Relaxed structures: HfTi2N3

The amount of Zr in HfTi2N3 was varied, by putting it in place of one Ti atom in cells of 30 and 12 atoms. In each cell the atoms and the lattice relaxed.

Zr substituting for Ti in HfTi2N3 (I4/mmm), 10% Zr, relaxed in PBEsol (Quantum ESPRESSO):
{"group": "I4", "cell": {"a": 6.877, "c": 13.058}, "sites": [["Hf", "2a", 0, 0, 0.7995], ["Hf", "8c", 0.1007, 0.3016, 0.3016], ["N", "2a", 0, 0, 0.3038], ["N", "2a", 0, 0, 0.6313], ["N", "2a", 0, 0, 0.9635], ["N", "8c", 0.1004, 0.2998, 0.7998], ["N", "8c", 0.1005, 0.2997, 0.4682], ["N", "8c", 0.1021, 0.3076, 0.1324], ["Ti", "2a", 0, 0, 0.4728], ["Ti", "8c", 0.0964, 0.2979, 0.6253], ["Ti", "8c", 0.1012, 0.3031, 0.973], ["Zr", "2a", 0, 0, 0.1278]]}

Zr substituting for Ti in HfTi2N3 (I4/mmm), 25% Zr, relaxed in PBEsol (Quantum ESPRESSO):
12
Lattice="-3.1031 3.1031 0 -3.1028 -3.1028 0 -1.5514 -1.5514 6.5777" pbc="T T T"
Hf -3.103 -3.103 0.026
N -1.551 -1.551 0.045
Hf -3.103 0 0.045
N -3.103 -3.103 2.158
Ti -1.551 -1.551 2.248
N -3.103 0 2.211
Ti -4.654 -1.551 2.259
Zr -3.103 -3.103 4.308
Ti -3.103 0 4.264
N -4.654 -1.551 4.382
N -1.551 -1.551 4.369
N -3.103 0 6.575
